Relaxed structures: ScTi2Fe3

In ScTi2Fe3, every Fe atom was replaced by Cr or Mn. Each began in the structure of ScTi2Fe3, and the atoms and the lattice relaxed within its symmetry.

ScTi2Fe3 (P4/mmm), relaxed in PBEsol (VASP):
{"group": "P4/mmm", "cell": {"a": 2.951, "c": 8.965}, "sites": [["Fe", "1d", 0.5, 0.5, 0.5], ["Fe", "2h", 0.5, 0.5, 0.1848], ["Sc", "1a", 0, 0, 0], ["Ti", "2g", 0, 0, 0.3361]]}
